Computed properties of Li2YSbSe4 (P2/m)

This crystal was built from Li2YSbTe4 (P2/m) by replacing Te by Se.

We optimised the atoms and lattice with plane-wave r2SCAN in our DFT code, keeping the symmetry. We then ran the hybrid HSE06 (our DFT code) on the result. For comparison we relaxed it with PBEsol (our DFT code).

Computing times, on virtual CPUs of a shared AMD EPYC server
Method | k-points | One run
r2SCAN (our DFT code) | 4×7×4 | 68 s on 1 CPU
PBEsol (our DFT code) | 4×7×4 | 27 s on 1 CPU
r2SCAN+D3(BJ)-ATM (our DFT code) | 4×7×4 | 46 s on 1 CPU
rMGGAC (VASP) | 4×7×4 | not given
r2SCAN0 (VASP) | 2×4×2 | not given
HSE06 (our DFT code) | 2×4×2 | 58 s on 1 CPU
One run is the wall time to compute the 8-atom cell from scratch, at fixed geometry with those k-points, plus any analysis of its bands, orbitals and charges, which differs between methods.

Spin-orbit coupling is left out of the properties listed below, though the crystal holds Sb.

Property | r2SCAN | HSE06 | PBEsol
Band gap (eV) | 1.37 | 1.60 | 1.03
Formation energy (eV/atom) | −1.332 | n/a | −1.180
Volume per atom (Å³) | 23.26 | n/a | 22.36
Mean static permittivity | n/a | n/a | 50.9
Bulk modulus (GPa) | n/a | n/a | 44
Harmonic-mean hole mass (m_e) | 0.30 | n/a | 0.26

In r2SCAN the gap is indirect; the valence edge is mainly Se p; the conduction edge is mainly Sb p. r2SCAN0 typically makes a semiconductor's gap 0.7 eV too wide. The hybrid r2SCAN0 in the program VASP disagrees on the band gap, giving 2.44 eV.

At 0 K, r2SCAN finds it unstable, with imaginary vibration at the zone centre (down to 25i cm⁻¹), though PBEsol finds no imaginary vibration at the zone centre.

{"space_group": "P2/m (No. 10)", "abc_angstrom": [6.915, 4.052, 7.064], "angles": [90, 109.95, 90], "sites": [["Li", "1a", 0, 0, 0], ["Li", "1f", 0, 0.5, 0.5], ["Y", "1e", 0.5, 0.5, 0], ["Sb", "1g", 0.5, 0, 0.5], ["Se", "2m", 0.248, 0, 0.7485], ["Se", "2n", 0.2449, 0.5, 0.2467]]}

Li has 6 Se at 2.83 to 2.86 Å; Y has 6 Se at 2.86 to 2.87 Å; Sb has 6 Se at 2.86 to 2.88 Å.